Relaxed structures: TiC

Films of TiC with (110) faces were cut to different thicknesses. Each has the bulk's composition, and bare surfaces. The in-plane lattice was held at the bulk's, and all atoms relaxed.

The (110) surface of TiC (Fm-3m), 6.1 Å film, relaxed in PBE (Quantum ESPRESSO):
8
Lattice="3.0633 0 0 0 4.3321 0 0 0 17.5987" pbc="T T F"
C 1.532 0 6.569
Ti 1.532 2.166 6.658
Ti 0 0 7.935
C 0 2.166 7.958
C 1.532 0 9.64
Ti 1.532 2.166 9.663
Ti 0 0 10.941
C 0 2.166 11.03

The (110) surface of TiC (Fm-3m), 10.7 Å film, relaxed in PBE (Quantum ESPRESSO):
14
Lattice="3.0633 0 0 0 4.3321 0 0 0 22.1974" pbc="T T F"
C 1.532 0 6.5
Ti 1.532 2.166 6.641
Ti 0 0 8.015
C 0 2.166 7.982
C 1.532 0 9.56
Ti 1.532 2.166 9.601
Ti 0 0 11.099
C 0 2.166 11.099
C 1.532 0 12.637
Ti 1.532 2.166 12.596
Ti 0 0 14.183
C 0 2.166 14.216
Ti 1.532 2.166 15.556
C 1.532 0 15.697

The (110) surface of TiC (Fm-3m), 15.3 Å film, relaxed in PBE (Quantum ESPRESSO):
20
Lattice="3.0633 0 0 0 4.3321 0 0 0 26.7961" pbc="T T F"
C 1.532 0 6.511
Ti 1.532 2.166 6.65
Ti 0 0 8.011
C 0 2.166 7.986
C 1.532 0 9.569
Ti 1.532 2.166 9.616
Ti 0 0 11.101
C 0 2.166 11.089
C 1.532 0 12.637
Ti 1.532 2.166 12.645
Ti 0 0 14.151
C 0 2.166 14.159
C 1.532 0 15.707
Ti 1.532 2.166 15.695
Ti 0 0 17.18
C 0 2.166 17.227
C 1.532 0 18.81
Ti 1.532 2.166 18.785
Ti 0 0 20.146
C 0 2.166 20.285

The (110) surface of TiC (Fm-3m), 19.9 Å film, relaxed in PBE (Quantum ESPRESSO):
26
Lattice="3.0633 0 0 0 4.3321 0 0 0 31.3948" pbc="T T F"
C 1.532 0 6.516
Ti 1.532 2.166 6.651
Ti 0 0 8.014
C 0 2.166 7.987
C 1.532 0 9.573
Ti 1.532 2.166 9.62
Ti 0 0 11.107
C 0 2.166 11.092
C 1.532 0 12.638
Ti 1.532 2.166 12.65
Ti 0 0 14.168
C 0 2.166 14.164
C 1.532 0 15.697
Ti 1.532 2.166 15.697
Ti 0 0 17.227
C 0 2.166 17.231
Ti 1.532 2.166 18.744
C 1.532 0 18.757
Ti 0 0 20.288
C 0 2.166 20.303
C 1.532 0 21.822
Ti 1.532 2.166 21.774
Ti 0 0 23.381
C 0 2.166 23.408
Ti 1.532 2.166 24.744
C 1.532 0 24.879
